Computed properties of Ag3In3SnSb (Pmm2)

The starting structure is that of Ag3Sn (Pmmn), with 1/2 of the Sn replaced by Sb and 1/2 of the Ag replaced by In in one ordered arrangement.

Structure relaxed by PBEsol in a DFT program. Relaxed separately: the machine-learned potential MACE-MPA-0.

Computing times, on virtual CPUs of a shared Intel Xeon (Granite Rapids) server
Method | k-points | One run
PBEsol | 8×6×5 | 2.7 min on 1 CPU
r2SCAN | 8×6×5 | 2 min on 1 CPU
MACE-MPA-0 | n/a | under 1 s on 1 CPU
One run is the wall time to compute the 8-atom cell from scratch, at fixed geometry with those k-points, plus any analysis of its bands, orbitals and charges, which differs between methods.

A machine-learned potential finds that this structure, once disturbed, distorts and gains at least 19 meV per atom. The density of states is a broadened average over interpolated bands, and can be 20% or more from the value at the Fermi level itself. The k-mesh alone can make changes of about 3% in the density of states, so its trend here is hardly resolved.

data_Ag3In3SnSb
_symmetry_space_group_name_H-M 'Pmm2'
_symmetry_Int_Tables_number 25
_cell_length_a 4.384
_cell_length_b 5.97
_cell_length_c 7.029
_cell_angle_alpha 90
_cell_angle_beta 90
_cell_angle_gamma 90
loop_
_atom_site_label
_atom_site_fract_x
_atom_site_fract_y
_atom_site_fract_z
Ag1 0.5 0 0.7095
Ag2 0 0.2587 0.8349
In1 0 0.5 0.3228
In2 0.5 0.2423 0.1036
Sn1 0 0 0.4438
Sb1 0.5 0.5 0.6469

Property | Method and value
Formation energy (eV/atom) | PBEsol gives 0.068, MACE-MPA-0 gives 0.061
Volume per atom (Å³) | PBEsol gives 23.00, MACE-MPA-0 gives 24.33
Density of states at E_F (states/eV per atom) | PBEsol gives 0.37

It has no band gap in PBEsol.

At 0 K, MACE-MPA-0 finds a vibration that is very soft or unstable. In PBEsol it is unstable against its elements.